Tetragonal Rh2CdAu3Zn6 from first principles

This crystal was derived from RhAu2Zn3 (P4/mmm) by replacing 25% of the Au by Cd in an ordered pattern.

How was it computed?
The DFT code relaxed the cell in r2SCAN, with the DFT code's soft PAW datasets, plane waves to 500 eV, Gaussian smearing of 0.1 eV. A copy was also relaxed with the hybrid HSE06 and PBEsol.

Computing times, on virtual CPUs of a shared AMD EPYC server
Method | k-points | One run
r2SCAN | 7×7×7 | 2.3 min on 1 CPU
PBEsol | 7×7×7 | 83 s on 1 CPU
r2SCAN+SOC | 7×7×7 | 2.7 min on 2 CPUs
HSE06 | 7×7×7 | 68 s on 16 CPUs
One run is the wall time to compute the 12-atom cell from scratch, at fixed geometry with those k-points, plus any analysis of its bands, orbitals and charges, which differs between methods.

HSE06 tends to make a metal's bands too wide and its moments too large, so a GGA is often nearer to measurement. The density of states is a broadened average over interpolated bands, and can be 20% or more from the value at the Fermi level itself.

Where are the atoms?
data_Rh2CdAu3Zn6
_symmetry_space_group_name_H-M 'I4mm'
_symmetry_Int_Tables_number 107
_cell_length_a 4.295
_cell_length_b 4.295
_cell_length_c 19.673
_cell_angle_alpha 90
_cell_angle_beta 90
_cell_angle_gamma 90
loop_
_atom_site_label
_atom_site_fract_x
_atom_site_fract_y
_atom_site_fract_z
Zn1 0 0.5 0.2543
Zn2 0 0.5 0.07
Zn3 0 0.5 0.4257
Rh1 0 0 0.9996
Rh2 0 0 0.4984
Cd1 0 0 0.16
Au1 0 0 0.6621
Au2 0 0 0.3384
Au3 0 0 0.8417

What is known of its stability?
At 0 K, r2SCAN finds no imaginary vibration at the zone centre, though the machine-learned potential PET-OMat-S finds a vibration that is very soft or unstable. Its r2SCAN energy of mixing from RhAu2Zn3 and RhCd2Zn3 in the P4/mmm structure is −12 meV/atom.

What does the calculation predict?
Property | r2SCAN | HSE06 | PBEsol
Formation energy (eV/atom) | −0.278 | −0.341 | −0.257
Volume per atom (Å³) | 15.12 | 15.38 | 14.84
Bulk modulus (GPa) | n/a | n/a | 138
Density of states within 0.4 eV of E_F (states/eV per atom) | 0.25 | 0.21 | 0.27

It has no band gap in r2SCAN. It has none in HSE06 either.